Tetragonal Ca5Ni2Sb from first principles

The starting structure is that of Lu5Pd2Sb (I4/mcm), with Pd replaced by Ni, and Lu replaced by Ca.

Method
VASP relaxed the atoms and the lattice in PBE, with PBE PAW potentials (Ca_pv, Ni_pv, Sb), a 520 eV cutoff, Gaussian smearing of 0.1 eV and 5×5×5 k-points along the computed cell's own vectors. The spins are collinear and spin–orbit coupling is left out, so no moment has an orbital part. An atom's moment is the part within a sphere round it, so the atoms' moments needn't add up to the cell's.

Computing times, on virtual CPUs of a shared Intel Xeon server
Method | k-points | Work | Runs | Total CPU time
PBE (VASP) | 5×5×5 | 1 cell of 16 atoms, relaxed | 5 | 5.2 h
A total includes any relaxation, mostly from another method's geometry, and further runs for band edges, spin states, other properties or references, whose cells and meshes can differ.

The PBE formation energy is against the pure elements, each relaxed by the same method, and has no fitted corrections. In a test on known compounds, such values lay typically 0.05 eV per atom from measured enthalpies, and over 0.18 in one case of ten. It doesn't show whether the crystal is stable against other compounds.

Results
Property | Method and value
Net spin moment of the 16-atom cell | PBE gives 0.00 μB
Formation energy | PBE gives −0.403 eV/atom
Volume | PBE gives 27.11 Å³ per atom

In PBE the state given has no atom with a moment of 0.1 μB or more, and no gap or one of under 0.1 eV. Its spins started with sizes of 1.5 μB on Ni. The crystal was first relaxed from a start with parallel spins, and two other patterns of signs were then tried at that geometry. Both ended with much the same moments as the first. An order that wasn't tried may lie lower. The relaxation kept the symmetry of the atoms and their starting spins. Any distortions of under 0.02 Å were then averaged out.

Structure
The crystal is tetragonal, I4/mcm (No. 140), with a = 7.652 Å, c = 14.818 Å. These and the sites are of the conventional cell, and the computed one has 16 atoms.

Element | Site | Position | Spin moment in PBE (μB)
Ca | 16l | 0.3263, 0.1737, 0.1344 | 0.00
Ca | 4c | 0, 0, 0 | 0.00
Ni | 8h | 0.1079, 0.3921, 0 | 0.00
Sb | 4a | 0, 0, 1/4 | 0.00